Relaxed structures: Pb8SSe3Te4

One point defect at a time was put into Pb8SSe3Te4: S-on-Se antisite (site 1 of 2); Te vacancy (site 1 of 2). The perfect cell has 32 atoms. Its lattice was held, and the atoms relaxed.

A neutral S-on-Se antisite (site 1 of 2) in Pb8SSe3Te4 (C2/m), 32-atom cell, relaxed in PBEsol:
32
Lattice="0 -8.8328 0 -5.0939 4.4164 -7.2132 10.195 4.4164 -7.213" pbc="T T T"
Pb 6.269 4.417 -12.671
Pb 6.212 0 -12.619
Pb 2.68 2.16 -12.554
Pb 2.681 6.673 -12.55
Te 0.028 -2.209 -10.786
S 3.821 0.004 -10.811
Te 7.622 2.208 -10.802
Se 3.823 4.414 -10.812
Pb 4.98 -2.16 -9.084
Pb 1.446 0.045 -8.985
Pb 4.926 2.163 -9.038
Pb 1.394 4.366 -8.935
Te -1.272 0.002 -7.265
Te 6.377 4.416 -7.263
Te -1.276 -4.416 -7.163
Se 2.551 -2.202 -7.213
Te 6.373 0.002 -7.161
S 2.551 2.201 -7.213
Pb 3.707 -4.467 -5.491
Pb 3.655 0.045 -5.441
Pb 0.175 2.163 -5.388
Pb 0.121 -2.16 -5.342
Se 1.278 -4.419 -3.614
Te 5.073 -2.209 -3.64
S 1.28 0.004 -3.616
Te -2.521 2.208 -3.624
Pb 2.421 -6.673 -1.872
Pb 2.42 -2.159 -1.876
Pb -1.168 -4.416 -1.755
Pb -1.111 0 -1.807
Se 0 -6.631 0
Se 0 -2.203 0

A neutral Te vacancy (site 1 of 2) in Pb8SSe3Te4 (C2/m), 32-atom cell, relaxed in PBEsol:
{"group": "P-1", "cell": {"a": 8.833, "b": 9.873, "c": 13.246, "alpha": 81.38, "beta": 70.52, "gamma": 63.43}, "sites": [["Pb", "2i", 0.1158, 0.0138, 0.2445], ["Pb", "2i", 0.1206, 0.2622, 0.4962], ["Pb", "2i", 0.126, 0.5149, 0.7421], ["Pb", "2i", 0.1398, 0.7529, 0.9881], ["Pb", "2i", 0.3717, 0.9888, 0.7557], ["Pb", "2i", 0.3754, 0.7389, 0.5101], ["Pb", "2i", 0.3842, 0.2439, 0.0052], ["Pb", "2i", 0.3953, 0.4814, 0.2419], ["S", "2i", 0.2485, 0.7516, 0.7498], ["Se", "2i", 0.2423, 0.012, 0.0009], ["Se", "2i", 0.2525, 0.2486, 0.2498], ["Se", "2i", 0.2561, 0.4986, 0.4907], ["Te", "1b", 0, 0, 0.5], ["Te", "1c", 0, 0.5, 0], ["Te", "1f", 0.5, 0, 0.5], ["Te", "2i", 0.0091, 0.742, 0.2451], ["Te", "2i", 0.4986, 0.7517, 0.2509]]}
